HfZrSnS6 (R3)

HfZrSnS6 was modelled from HfTiSnS6 (R3; itself made from SnS2 by substitution) by replacing Ti by Zr.

Method
r2SCAN+D3(BJ): meta-GGA DFT (our DFT code), gave the structure
HSE06+D3(BJ): hybrid DFT (VASP), at the r2SCAN+D3(BJ) geometry
rVV10: plane-wave DFT (our DFT code), relaxed for itself

Computing times, on virtual CPUs of a shared AMD EPYC server
Method | k-points | One run
r2SCAN+D3(BJ) (our DFT code) | 6×6×6 | 2 min on 1 CPU
rVV10 (our DFT code) | 6×6×6 | 74 s on 1 CPU
r2SCAN (VASP) | 6×6×6 | not given
Hartree-Fock (VASP) | 3×3×3 | not given
HSE06+D3(BJ) (VASP) | 6×6×6 | not given
HSE06+D3(BJ) (our DFT code) | 6×6×6 | 1.7 min on 6 CPUs
One run is the wall time to compute the 9-atom cell from scratch, at fixed geometry with those k-points, plus any analysis of its bands, orbitals and charges, which differs between methods. HSE06+D3(BJ) (VASP) takes its exact exchange from every second k-point along each axis.

The formation energy's elemental references include the S8 molecule.

Structure
The crystal is trigonal (R3). Its primitive cell in POSCAR format:
HfZrSnS6
1.0
3.1712 1.8309 5.9232
-3.1712 1.8309 5.9232
0 -3.6618 5.9232
S Zr Sn Hf
6 1 1 1
Direct
0.0789 0.4187 0.7473
0.5844 0.2545 0.9163
0.7473 0.0789 0.4187
0.2545 0.9163 0.5844
0.4187 0.7473 0.0789
0.9163 0.5844 0.2545
0.0002 0.0002 0.0002
0.3334 0.3334 0.3334
0.6664 0.6664 0.6664

Stability
At 0 K, r2SCAN+D3(BJ) finds no imaginary vibration at the zone centre.

Properties
Method | Band gap (eV) | Formation energy (eV/atom) | Volume per atom (Å³) | Harmonic-mean electron mass (m_e)
r2SCAN+D3(BJ) | 0.79 | −1.398 | 22.93 | 0.576
HSE06+D3(BJ) | 1.31 | n/a | n/a | n/a
rVV10 | 0.29 | −1.241 | 23.38 | n/a

In r2SCAN+D3(BJ) the gap is indirect; the valence edge is mainly S p; the conduction edge is mainly Zr d, Sn s and S p. Hartree-Fock typically makes a semiconductor's gap 5.9 eV too wide. Hartree-Fock in the program VASP disagrees on the band gap, giving 7.35 eV. Local-orbital vdW-DF2 in the program SIESTA disagrees on the volume per atom, giving 25.21 Å³.